Computed properties of MgCd2ZnTe4 (Cm)

The starting structure is that of MgCdTe2 (R3m), with half of the Mg replaced by Zn in one ordered arrangement.

PBE: plane-wave DFT (VASP), gave the structure
HSE06: hybrid DFT (VASP), at the PBE geometry
PET-OMat-S: machine-learned potential, relaxed for itself
r2SCAN: meta-GGA DFT (VASP), at the PBE geometry

Computing times, on virtual CPUs of a shared server
Method | k-points | One run
PBE (VASP) | 6×6×3 | 2.5 min on 6 CPUs
r2SCAN (VASP) | 6×6×3 | 30 min on 6 CPUs
HSE06 (VASP) | 3×3×2 | 7.9 min on 8 CPUs
PET-OMat-S | n/a | under 1 s on 1 CPU
One run is the wall time to compute the 8-atom cell from scratch, at fixed geometry with those k-points, plus any analysis of its bands, orbitals and charges, which differs between methods.

Spin-orbit coupling is left out of the properties listed below, though the crystal holds Te.

The crystal is monoclinic (Cm). Its primitive cell in POSCAR format:
MgCd2ZnTe4
1.0
7.5959 -2.2889 0.0086
7.5959 2.2889 0.0086
-1.3806 0 7.8341
Mg Zn Cd Te
1 1 2 4
Direct
0.251 0.251 0.7507
0.7511 0.7511 0.2498
0.0007 0.0007 0.0035
0.4967 0.4967 0.4951
0.8096 0.8096 0.9474
0.0634 0.0634 0.6873
0.3058 0.3058 0.4251
0.5718 0.5718 0.1912

Mg has 4 Te at 2.81 to 2.85 Å; Zn has 4 Te at 2.68 to 2.73 Å; Cd has 4 Te at 2.84 to 2.86 Å.

At 0 K, PET-OMat-S finds no imaginary vibration in a supercell of 64 atoms.

Property | Method and value
Band gap (eV) | PBE gives 1.00, HSE06 gives 1.82, r2SCAN gives 1.52
Formation energy (eV/atom) | PBE gives −0.552, PET-OMat-S gives −0.561
Volume per atom (Å³) | PBE gives 34.06, PET-OMat-S gives 34.13
Bulk modulus (GPa) | PET-OMat-S gives 36
Harmonic-mean electron mass (m_e) | PBE gives 0.091
Harmonic-mean hole mass (m_e) | PBE gives 0.22

In PBE the gap is direct; the valence edge is mainly Te p; the conduction edge is mainly Te s and Cd s.